Relaxed structures: WMoS2Se2

Shear strain was applied to WMoS2Se2 between [010] and [001]. The strain is the decrease of the right angle between them, in hundredths of a radian. Indices refer to the conventional cell of the ordered crystal (Cm). On the hexagonal axes of the simpler crystal in which Mo and W aren't told apart, [001] is of the type <10-10> and [010] is of the type <11-20>. Only the atoms relaxed in the strained cells.

WMoS2Se2 (Cm), relaxed in PBE+D3(BJ):
{"group": "Cm", "cell": {"a": 12.46, "b": 3.218, "c": 5.575, "beta": 98.58}, "sites": [["Mo", "2a", 0.005, 0.5, 0.5007], ["S", "2a", 0.1295, 0, 0.3763], ["S", "2a", 0.1296, 0.5, 0.8767], ["Se", "2a", 0.366, 0.5, 0.289], ["Se", "2a", 0.3664, 0, 0.7884], ["W", "2a", 0.0055, 0, 0.0029]]}

WMoS2Se2 (Cm), +1.2% shear strain between [010] and [001], relaxed in PBE+D3(BJ):
6
Lattice="3.2183 0.0193 0 0.0334 5.5755 0.0003 -1.6147 -0.9395 6.1591" pbc="T T T"
W -0.003 0.006 0.068
Mo 1.623 2.792 0.062
S 0.012 1.857 1.595
S 1.639 4.657 1.596
Se 1.616 0.94 4.508
Se 0.024 3.714 4.513

WMoS2Se2 (Cm), +2.4% shear strain between [010] and [001], relaxed in PBE+D3(BJ):
6
Lattice="3.2183 0.0386 0 0.0669 5.5755 0.0003 -1.6203 -0.9492 6.1591" pbc="T T T"
W -0.006 0.006 0.068
Mo 1.637 2.802 0.062
S 0.024 1.857 1.595
S 1.669 4.666 1.596
Se 1.623 0.95 4.508
Se 0.048 3.714 4.513

WMoS2Se2 (Cm), +3.6% shear strain between [010] and [001], relaxed in PBE+D3(BJ):
6
Lattice="3.2183 0.0579 0 0.1003 5.5755 0.0003 -1.6259 -0.9589 6.1591" pbc="T T T"
W -0.009 0.006 0.068
Mo 1.65 2.812 0.062
S 0.036 1.857 1.595
S 1.698 4.676 1.596
Se 1.63 0.959 4.509
Se 0.073 3.714 4.513

WMoS2Se2 (Cm), +3.6% shear strain between [010] and [001], relaxed in r2SCAN+D3(BJ):
6
Lattice="3.2344 0.0582 0 0.1008 5.6036 0.0003 -1.634 -0.9637 6.3161" pbc="T T T"
W -0.008 0.007 0.065
Mo 1.659 2.825 0.059
S 0.036 1.864 1.583
S 1.707 4.702 1.582
Se 1.637 0.962 4.681
Se 0.073 3.735 4.687
